Computed properties of In3GaNAs3 (Amm2)

This crystal was built from In3GaPAs3 (Amm2; itself made from InAs by substitution) by replacing P by N.

Structure relaxed by r2SCAN in a DFT program. Relaxed separately: the hybrid HSE06, PBEsol and the machine-learned potential PET-OMat-S.

Computing times, on virtual CPUs of a shared AMD EPYC server
Method | k-points | One run
r2SCAN | 9×5×5 | 80 s on 1 CPU
PBEsol | 9×5×5 | 58 s on 1 CPU
HSE06 | 9×5×5 | 1.8 min on 6 CPUs
PET-OMat-S | n/a | under 1 s on 1 CPU
One run is the wall time to compute the 8-atom cell from scratch, at fixed geometry with those k-points, plus any analysis of its bands, orbitals and charges, which differs between methods.

A machine-learned potential finds that this structure, once disturbed, distorts and gains at least 40 meV per atom. HSE06 tends to make a metal's bands too wide and its moments too large, so a GGA is often nearer to measurement. The density of states is a broadened average over interpolated bands, and can be 20% or more from the value at the Fermi level itself.

The crystal is orthorhombic (Amm2). Its primitive cell in extended XYZ format, in Å:
8
Lattice="4.0111 0 0 0 4.1031 5.7313 0 -4.1031 5.7313" pbc="T T T"
N 0 0 5.667
Ga 2.006 0 4.598
As 0 0 0.057
As 2.006 -1.914 2.924
As 2.006 1.914 2.924
In 2.006 0 9.955
In 0 1.8 6.998
In 0 -1.8 6.998

Property | Method and value
Formation energy (eV/atom) | r2SCAN gives −0.085, HSE06 gives −0.018, PBEsol gives 0.043, PET-OMat-S gives 0.016
Volume per atom (Å³) | r2SCAN gives 23.58, HSE06 gives 23.56, PBEsol gives 23.26, PET-OMat-S gives 24.56
Density of states at E_F (states/eV per atom) | r2SCAN gives 0.16, HSE06 gives 0.12, PBEsol gives 0.21
Highest phonon at Γ (cm⁻¹) | r2SCAN gives 446, HSE06 gives 454, PBEsol gives 438, PET-OMat-S gives 417

It has no band gap in r2SCAN, and the states at the Fermi level are mainly As p. It has none in HSE06 either. The tight-binding model GFN1-xTB has no result, as it failed a test of convergence.

At 0 K, r2SCAN finds it unstable, with imaginary vibration at the zone centre (down to 102i cm⁻¹).